Relaxed structures: ZrMoGeSi3

A uniaxial stress strained ZrMoGeSi3 along [100]. Positive strain is tensile. Indices refer to the conventional cell of the ordered crystal (Amm2). The atoms and the rest of the lattice relaxed, so that the only stress is the imposed one.

ZrMoGeSi3 (Amm2), -0.75% uniaxial strain along [100], relaxed in PBEsol (VASP):
{"group": "Amm2", "cell": {"a": 4.611, "b": 4.694, "c": 8.312}, "sites": [["Ge", "2a", 0, 0, 0.6707], ["Mo", "2a", 0, 0, 0.0002], ["Si", "2a", 0, 0, 0.3281], ["Si", "2b", 0.5, 0, 0.1677], ["Si", "2b", 0.5, 0, 0.8349], ["Zr", "2b", 0.5, 0, 0.4984]]}

ZrMoGeSi3 (Amm2), -1.5% uniaxial strain along [100], relaxed in PBEsol (VASP):
{"group": "Amm2", "cell": {"a": 4.576, "b": 4.696, "c": 8.332}, "sites": [["Ge", "2a", 0, 0, 0.6714], ["Mo", "2a", 0, 0, 0.0003], ["Si", "2a", 0, 0, 0.3272], ["Si", "2b", 0.5, 0, 0.168], ["Si", "2b", 0.5, 0, 0.8347], ["Zr", "2b", 0.5, 0, 0.4983]]}

ZrMoGeSi3 (Amm2), -2.25% uniaxial strain along [100], relaxed in PBEsol (VASP):
{"group": "Amm2", "cell": {"a": 4.541, "b": 4.699, "c": 8.355}, "sites": [["Ge", "2a", 0, 0, 0.6722], ["Mo", "2a", 0, 0, 0.0004], ["Si", "2a", 0, 0, 0.3262], ["Si", "2b", 0.5, 0, 0.1683], ["Si", "2b", 0.5, 0, 0.8347], ["Zr", "2b", 0.5, 0, 0.4983]]}

ZrMoGeSi3 (Amm2), -2.25% uniaxial strain along [100], other dimensions held, relaxed in PBEsol (VASP):
{"group": "Amm2", "cell": {"a": 4.541, "b": 4.692, "c": 8.294}, "sites": [["Ge", "2a", 0, 0, 0.672], ["Mo", "2a", 0, 0, 0.0004], ["Si", "2a", 0, 0, 0.3265], ["Si", "2b", 0.5, 0, 0.168], ["Si", "2b", 0.5, 0, 0.8348], ["Zr", "2b", 0.5, 0, 0.4984]]}
